Relaxed structures: Sc5Ru4In

Films of Sc5Ru4In were cut with (110) or (101) faces. Each has the bulk's composition, and bare surfaces. Indices refer to the conventional cell of the ordered crystal (P4/mmm). The in-plane lattice was held at the bulk's, and all atoms relaxed.

The (101) surface of Sc5Ru4In (P4/mmm), 9.4 Å film, relaxed in r2SCAN:
30
Lattice="17.0983 0 0 0 3.232 0 0 0 21.8353" pbc="T T F"
Sc 10.216 0 6.607
Ru 1.526 1.616 6.876
In 7.433 1.616 6.937
Sc 13.461 0 7.238
Ru 4.549 1.616 7.353
Sc 16.747 0 7.797
Ru 11.459 1.616 8.21
Sc 2.664 0 8.546
Sc 5.682 0 8.924
Ru 14.671 1.616 8.919
Sc 9.627 0 9.589
Ru 0.714 1.616 9.748
Sc 12.728 0 10.232
Ru 3.972 1.616 10.453
Sc 15.878 0 10.918
In 7.329 1.616 10.918
Ru 10.685 1.616 11.382
Sc 1.929 0 11.603
Ru 13.943 1.616 12.087
Sc 5.031 0 12.246
Sc 8.976 0 12.912
Ru 17.085 1.616 12.916
Sc 11.994 0 13.289
Ru 3.198 1.616 13.625
Sc 15.009 0 14.038
Ru 10.108 1.616 14.482
Sc 1.197 0 14.597
In 7.225 1.616 14.898
Ru 13.131 1.616 14.959
Sc 4.441 0 15.228

The (101) surface of Sc5Ru4In (P4/mmm), 9.4 Å film, relaxed in PBEsol:
30
Lattice="16.9535 0 0 0 3.2026 0 0 0 21.8353" pbc="T T F"
Sc 10.136 0 6.638
Ru 1.546 1.601 6.943
In 7.358 1.601 6.966
Sc 13.361 0 7.248
Ru 4.507 1.601 7.402
Sc 16.604 0 7.814
Ru 11.375 1.601 8.227
Sc 2.651 0 8.613
Ru 14.548 1.601 8.934
Sc 5.651 0 8.955
Sc 9.517 0 9.576
Ru 0.705 1.601 9.768
Sc 12.621 0 10.216
Ru 3.954 1.601 10.485
Sc 15.744 0 10.918
In 7.267 1.601 10.918
Ru 10.58 1.601 11.35
Sc 1.913 0 11.619
Ru 13.829 1.601 12.067
Sc 5.016 0 12.259
Sc 8.883 0 12.881
Ru 16.939 1.601 12.902
Sc 11.882 0 13.223
Ru 3.159 1.601 13.608
Sc 14.883 0 14.021
Ru 10.026 1.601 14.433
Sc 1.172 0 14.587
In 7.175 1.601 14.869
Ru 12.988 1.601 14.893
Sc 4.397 0 15.197

The (101) surface of Sc5Ru4In (P4/mmm), 9.4 Å film, relaxed in r2SCAN+SOC:
30
Lattice="17.093 0 0 0 3.2325 0 0 0 21.8353" pbc="T T F"
Sc 10.21 0 6.606
Ru 1.534 1.616 6.874
In 7.428 1.616 6.933
Sc 13.457 0 7.236
Ru 4.547 1.616 7.353
Sc 16.741 0 7.797
Ru 11.455 1.616 8.209
Sc 2.665 0 8.55
Sc 5.684 0 8.923
Ru 14.668 1.616 8.918
Sc 9.621 0 9.588
Ru 0.715 1.616 9.747
Sc 12.725 0 10.23
Ru 3.974 1.616 10.453
Sc 15.873 0 10.918
In 7.327 1.616 10.918
Ru 10.679 1.616 11.382
Sc 1.928 0 11.606
Ru 13.938 1.616 12.089
Sc 5.032 0 12.247
Sc 8.97 0 12.912
Ru 17.078 1.616 12.918
Sc 11.988 0 13.285
Ru 3.198 1.616 13.626
Sc 15.005 0 14.038
Ru 10.106 1.616 14.482
Sc 1.196 0 14.599
In 7.225 1.616 14.902
Ru 13.119 1.616 14.961
Sc 4.443 0 15.23
